Relaxed structures: TiTa2Si6

A uniaxial stress strained TiTa2Si6 along [010]. Positive strain is tensile. Indices refer to the conventional cell of the ordered crystal (C222). On the hexagonal axes of the simpler crystal in which Ti and Ta aren't told apart, [010] is of the type <10-10>. The atoms and the rest of the lattice relaxed, so that the only stress is the imposed one.

TiTa2Si6 (C222), relaxed in LDA (SIESTA):
{"group": "C222", "cell": {"a": 4.694, "b": 8.158, "c": 6.515}, "sites": [["Si", "4h", 0, 0.1575, 0.5], ["Si", "8l", 0.245, 0.0799, 0.8307], ["Ta", "4k", 0.25, 0.25, 0.166], ["Ti", "2c", 0, 0.5, 0.5]]}

TiTa2Si6 (C222), -1% uniaxial strain along [010], relaxed in PBE (VASP):
{"group": "C222", "cell": {"a": 4.778, "b": 8.209, "c": 6.606}, "sites": [["Si", "4h", 0, 0.157, 0.5], ["Si", "8l", 0.2445, 0.0801, 0.8303], ["Ta", "4k", 0.25, 0.25, 0.1665], ["Ti", "2c", 0, 0.5, 0.5]]}

TiTa2Si6 (C222), -1% uniaxial strain along [010], relaxed in r2SCAN (VASP):
{"group": "C222", "cell": {"a": 4.754, "b": 8.168, "c": 6.569}, "sites": [["Si", "4h", 0, 0.1564, 0.5], ["Si", "8l", 0.2437, 0.0799, 0.8304], ["Ta", "4k", 0.25, 0.25, 0.1665], ["Ti", "2c", 0, 0.5, 0.5]]}

TiTa2Si6 (C222), -1% uniaxial strain along [010], relaxed in LDA (SIESTA):
{"group": "C222", "cell": {"a": 4.701, "b": 8.076, "c": 6.524}, "sites": [["Si", "4h", 0, 0.1579, 0.5], ["Si", "8l", 0.2449, 0.0803, 0.8304], ["Ta", "4k", 0.25, 0.25, 0.1665], ["Ti", "2c", 0, 0.5, 0.5]]}

TiTa2Si6 (C222), -2% uniaxial strain along [010], relaxed in PBE (VASP):
{"group": "C222", "cell": {"a": 4.785, "b": 8.126, "c": 6.615}, "sites": [["Si", "4h", 0, 0.1574, 0.5], ["Si", "8l", 0.2443, 0.0805, 0.8301], ["Ta", "4k", 0.25, 0.25, 0.1671], ["Ti", "2c", 0, 0.5, 0.5]]}

TiTa2Si6 (C222), -2% uniaxial strain along [010], relaxed in r2SCAN (VASP):
{"group": "C222", "cell": {"a": 4.761, "b": 8.086, "c": 6.579}, "sites": [["Si", "4h", 0, 0.1569, 0.5], ["Si", "8l", 0.2435, 0.0803, 0.8302], ["Ta", "4k", 0.25, 0.25, 0.1671], ["Ti", "2c", 0, 0.5, 0.5]]}

TiTa2Si6 (C222), -2% uniaxial strain along [010], relaxed in LDA (SIESTA):
{"group": "C222", "cell": {"a": 4.709, "b": 7.995, "c": 6.533}, "sites": [["Si", "4h", 0, 0.1583, 0.5], ["Si", "8l", 0.2448, 0.0807, 0.8302], ["Ta", "4k", 0.25, 0.25, 0.167], ["Ti", "2c", 0, 0.5, 0.5]]}

TiTa2Si6 (C222), -3% uniaxial strain along [010], relaxed in PBE (VASP):
{"group": "C222", "cell": {"a": 4.792, "b": 8.043, "c": 6.625}, "sites": [["Si", "4h", 0, 0.1578, 0.5], ["Si", "8l", 0.2442, 0.0809, 0.8299], ["Ta", "4k", 0.25, 0.25, 0.1676], ["Ti", "2c", 0, 0.5, 0.5]]}

TiTa2Si6 (C222), -3% uniaxial strain along [010], relaxed in r2SCAN (VASP):
{"group": "C222", "cell": {"a": 4.768, "b": 8.003, "c": 6.588}, "sites": [["Si", "4h", 0, 0.1573, 0.5], ["Si", "8l", 0.2434, 0.0808, 0.83], ["Ta", "4k", 0.25, 0.25, 0.1677], ["Ti", "2c", 0, 0.5, 0.5]]}

TiTa2Si6 (C222), -3% uniaxial strain along [010], relaxed in LDA (SIESTA):
{"group": "C222", "cell": {"a": 4.716, "b": 7.913, "c": 6.542}, "sites": [["Si", "4h", 0, 0.1586, 0.5], ["Si", "8l", 0.2446, 0.0811, 0.8299], ["Ta", "4k", 0.25, 0.25, 0.1676], ["Ti", "2c", 0, 0.5, 0.5]]}

TiTa2Si6 (C222), -3% uniaxial strain along [010], other dimensions held, relaxed in PBE (VASP):
{"group": "C222", "cell": {"a": 4.77, "b": 8.043, "c": 6.597}, "sites": [["Si", "4h", 0, 0.1578, 0.5], ["Si", "8l", 0.2443, 0.0807, 0.8298], ["Ta", "4k", 0.25, 0.25, 0.1674], ["Ti", "2c", 0, 0.5, 0.5]]}

TiTa2Si6 (C222), -3% uniaxial strain along [010], other dimensions held, relaxed in r2SCAN (VASP):
{"group": "C222", "cell": {"a": 4.747, "b": 8.003, "c": 6.561}, "sites": [["Si", "4h", 0, 0.1573, 0.5], ["Si", "8l", 0.2435, 0.0806, 0.8299], ["Ta", "4k", 0.25, 0.25, 0.1674], ["Ti", "2c", 0, 0.5, 0.5]]}

TiTa2Si6 (C222), -3% uniaxial strain along [010], other dimensions held, relaxed in LDA (SIESTA):
{"group": "C222", "cell": {"a": 4.694, "b": 7.913, "c": 6.515}, "sites": [["Si", "4h", 0, 0.1586, 0.5], ["Si", "8l", 0.2447, 0.081, 0.8299], ["Ta", "4k", 0.25, 0.25, 0.1673], ["Ti", "2c", 0, 0.5, 0.5]]}
